Relaxed structures: PdCu

In PdCu, every Pd atom was replaced by Ni, Zn or Au. Each began in the structure of PdCu, and the atoms and the lattice relaxed within its symmetry.

PdCu (P-6m2), relaxed in AM05 (VASP):
{"group": "P-6m2", "cell": {"a": 2.67, "c": 4.247}, "sites": [["Cu", "1b", 0, 0, 0.5], ["Pd", "1e", "2/3", "1/3", 0]]}

PdCu (P-6m2), relaxed in vdW-DF2 (VASP):
{"group": "P-6m2", "cell": {"a": 2.834, "c": 4.409}, "sites": [["Cu", "1b", 0, 0, 0.5], ["Pd", "1e", "2/3", "1/3", 0]]}

PdCu (P-6m2), relaxed in SCAN (VASP):
{"group": "P-6m2", "cell": {"a": 2.687, "c": 4.239}, "sites": [["Cu", "1b", 0, 0, 0.5], ["Pd", "1e", "2/3", "1/3", 0]]}

NiCu (P-6m2), relaxed in r2SCAN (our DFT code):
{"group": "P-6m2", "cell": {"a": 2.47, "c": 4.112}, "sites": [["Cu", "1b", 0, 0, 0.5], ["Ni", "1e", "2/3", "1/3", 0]]}

NiCu (P-6m2), relaxed in AM05 (VASP):
{"group": "P-6m2", "cell": {"a": 2.465, "c": 4.094}, "sites": [["Cu", "1b", 0, 0, 0.5], ["Ni", "1e", "2/3", "1/3", 0]]}

NiCu (P-6m2), relaxed in vdW-DF2 (VASP):
{"group": "P-6m2", "cell": {"a": 2.578, "c": 4.296}, "sites": [["Cu", "1b", 0, 0, 0.5], ["Ni", "1e", "2/3", "1/3", 0]]}

ZnCu (P-6m2), relaxed in r2SCAN (our DFT code):
{"group": "P-6m2", "cell": {"a": 2.627, "c": 4.177}, "sites": [["Cu", "1b", 0, 0, 0.5], ["Zn", "1e", "2/3", "1/3", 0]]}

ZnCu (P-6m2), relaxed in PBEsol (our DFT code):
{"group": "P-6m2", "cell": {"a": 2.617, "c": 4.16}, "sites": [["Cu", "1b", 0, 0, 0.5], ["Zn", "1e", "2/3", "1/3", 0]]}

ZnCu (P-6m2), relaxed in AM05 (VASP):
{"group": "P-6m2", "cell": {"a": 2.619, "c": 4.168}, "sites": [["Cu", "1b", 0, 0, 0.5], ["Zn", "1e", "2/3", "1/3", 0]]}

ZnCu (P-6m2), relaxed in vdW-DF2 (VASP):
{"group": "P-6m2", "cell": {"a": 2.826, "c": 4.266}, "sites": [["Cu", "1b", 0, 0, 0.5], ["Zn", "1e", "2/3", "1/3", 0]]}

ZnCu (P-6m2), relaxed in SCAN (VASP):
{"group": "P-6m2", "cell": {"a": 2.605, "c": 4.161}, "sites": [["Cu", "1b", 0, 0, 0.5], ["Zn", "1e", "2/3", "1/3", 0]]}

AuCu (P-6m2), relaxed in PBEsol (our DFT code):
{"group": "P-6m2", "cell": {"a": 2.789, "c": 4.306}, "sites": [["Au", "1e", "2/3", "1/3", 0], ["Cu", "1b", 0, 0, 0.5]]}

AuCu (P-6m2), relaxed in AM05 (VASP):
{"group": "P-6m2", "cell": {"a": 2.783, "c": 4.312}, "sites": [["Au", "1e", "2/3", "1/3", 0], ["Cu", "1b", 0, 0, 0.5]]}

AuCu (P-6m2), relaxed in vdW-DF2 (VASP):
{"group": "P-6m2", "cell": {"a": 3.019, "c": 4.391}, "sites": [["Au", "1e", "2/3", "1/3", 0], ["Cu", "1b", 0, 0, 0.5]]}

AuCu (P-6m2), relaxed in SCAN (VASP):
{"group": "P-6m2", "cell": {"a": 2.792, "c": 4.286}, "sites": [["Au", "1e", "2/3", "1/3", 0], ["Cu", "1b", 0, 0, 0.5]]}

NiCu (P-6m2), held on the lattice of PdCu, spin-polarized, relaxed in r2SCAN (our DFT code):
{"group": "P-6m2", "cell": {"a": 2.698, "c": 4.251}, "sites": [["Cu", "1b", 0, 0, 0.5], ["Ni", "1e", "2/3", "1/3", 0]]}

NiCu (P-6m2), held on the lattice of PdCu, spin-polarized, relaxed in PBEsol (our DFT code):
{"group": "P-6m2", "cell": {"a": 2.674, "c": 4.246}, "sites": [["Cu", "1b", 0, 0, 0.5], ["Ni", "1e", "2/3", "1/3", 0]]}

NiCu (P-6m2), held on the lattice of PdCu, spin-polarized, relaxed in AM05 (VASP):
{"group": "P-6m2", "cell": {"a": 2.67, "c": 4.247}, "sites": [["Cu", "1b", 0, 0, 0.5], ["Ni", "1e", "2/3", "1/3", 0]]}

NiCu (P-6m2), held on the lattice of PdCu, spin-polarized, relaxed in vdW-DF2 (VASP):
{"group": "P-6m2", "cell": {"a": 2.833, "c": 4.41}, "sites": [["Cu", "1b", 0, 0, 0.5], ["Ni", "1e", "2/3", "1/3", 0]]}

NiCu (P-6m2), held on the lattice of PdCu, spin-polarized, relaxed in SCAN (VASP):
{"group": "P-6m2", "cell": {"a": 2.687, "c": 4.239}, "sites": [["Cu", "1b", 0, 0, 0.5], ["Ni", "1e", "2/3", "1/3", 0]]}
